Relaxed structures: CaCl2

Superlattices of CaCl2 and CaBr2 were built with (111) interfaces. Each has n planes of Cl and then n of Br, and n was varied. Each stands free: its atoms and lattice relaxed, so the two kinds of layer share one in-plane lattice. The two pure crystals are given unstrained, in the same structure.

CaCl2 (Fm-3m), relaxed in PW91 (Quantum ESPRESSO):
{"group": "Fm-3m", "cell": {"a": 6.733}, "sites": [["Ca", "4a", 0, 0, 0], ["Cl", "8c", 0.25, 0.25, 0.25]]}

CaCl2 (Fm-3m), relaxed in SCAN (VASP):
{"group": "Fm-3m", "cell": {"a": 6.675}, "sites": [["Ca", "4a", 0, 0, 0], ["Cl", "8c", 0.25, 0.25, 0.25]]}

CaBrCl (F-43m), 1 + 1 superlattice, unstable to distortion according to a learned potential, relaxed in r2SCAN (VASP):
{"group": "F-43m", "cell": {"a": 6.927}, "sites": [["Br", "4d", 0.25, 0.25, 0.75], ["Ca", "4a", 0, 0, 0], ["Cl", "4c", 0.25, 0.25, 0.25]]}

CaBrCl (F-43m), 1 + 1 superlattice, unstable to distortion according to a learned potential, relaxed in PBEsol (VASP):
{"group": "F-43m", "cell": {"a": 6.847}, "sites": [["Br", "4d", 0.25, 0.25, 0.75], ["Ca", "4a", 0, 0, 0], ["Cl", "4c", 0.25, 0.25, 0.25]]}

CaBrCl (F-43m), 1 + 1 superlattice, unstable to distortion according to a learned potential, relaxed in PW91 (Quantum ESPRESSO):
{"group": "F-43m", "cell": {"a": 6.955}, "sites": [["Br", "4c", 0.25, 0.25, 0.25], ["Ca", "4a", 0, 0, 0], ["Cl", "4d", 0.25, 0.25, 0.75]]}

CaBrCl (F-43m), 1 + 1 superlattice, unstable to distortion according to a learned potential, relaxed in SCAN (VASP):
{"group": "F-43m", "cell": {"a": 6.906}, "sites": [["Br", "4c", 0.25, 0.25, 0.25], ["Ca", "4a", 0, 0, 0], ["Cl", "4d", 0.25, 0.25, 0.75]]}

CaBr2 (Fm-3m), unstable to distortion according to a learned potential, relaxed in PW91 (Quantum ESPRESSO):
{"group": "Fm-3m", "cell": {"a": 7.159}, "sites": [["Br", "8c", 0.25, 0.25, 0.25], ["Ca", "4a", 0, 0, 0]]}

CaBr2 (Fm-3m), unstable to distortion according to a learned potential, relaxed in SCAN (VASP):
{"group": "Fm-3m", "cell": {"a": 7.115}, "sites": [["Br", "8c", 0.25, 0.25, 0.25], ["Ca", "4a", 0, 0, 0]]}
